Relaxed structures: SnSb

The outermost plane of Sn on both faces of a (100) film of SnSb was replaced by Al, Ge or Pb. The film has 6 atoms in its cell. They relaxed, at the in-plane lattice that an earlier step gave it.

A (100) film of SnSb, about 9 Å thick, relaxed in PBE (VASP):
6
Lattice="6.052 0 0 0 3.1832 0 0 0 19.0538" pbc="T T F"
Sn 3.026 1.721 6.537
Sb 0 0.732 6.604
Sb 3.026 2.271 9.527
Sn 0 3.169 9.527
Sb 0 0.732 12.45
Sn 3.026 1.721 12.517

A (100) film of SnSb, about 9 Å thick, with Al for the outermost Sn, relaxed in PBE (VASP):
6
Lattice="6.052 0 0 0 3.1832 0 0 0 18.9753" pbc="T T F"
Sb 0 0.996 6.466
Al 3.026 1.052 6.896
Sn 0 0.352 9.488
Sb 3.026 2.713 9.488
Al 3.026 1.052 12.08
Sb 0 0.996 12.509

A (100) film of SnSb, about 9 Å thick, with Ge for the outermost Sn, relaxed in PBE (VASP):
6
Lattice="6.052 0 0 0 3.1832 0 0 0 18.9753" pbc="T T F"
Sb 0 0.978 6.563
Ge 3.026 1.121 6.946
Sn 0 0.184 9.488
Sb 3.026 2.781 9.488
Ge 3.026 1.121 12.03
Sb 0 0.978 12.412

A (100) film of SnSb, about 9 Å thick, with Pb for the outermost Sn, relaxed in PBE (VASP):
6
Lattice="6.052 0 0 0 3.1832 0 0 0 18.9753" pbc="T T F"
Pb 3.026 1.862 6.385
Sb 0 0.599 6.562
Sb 3.026 2.261 9.488
Sn 0 3.162 9.488
Sb 0 0.599 12.414
Pb 3.026 1.862 12.591
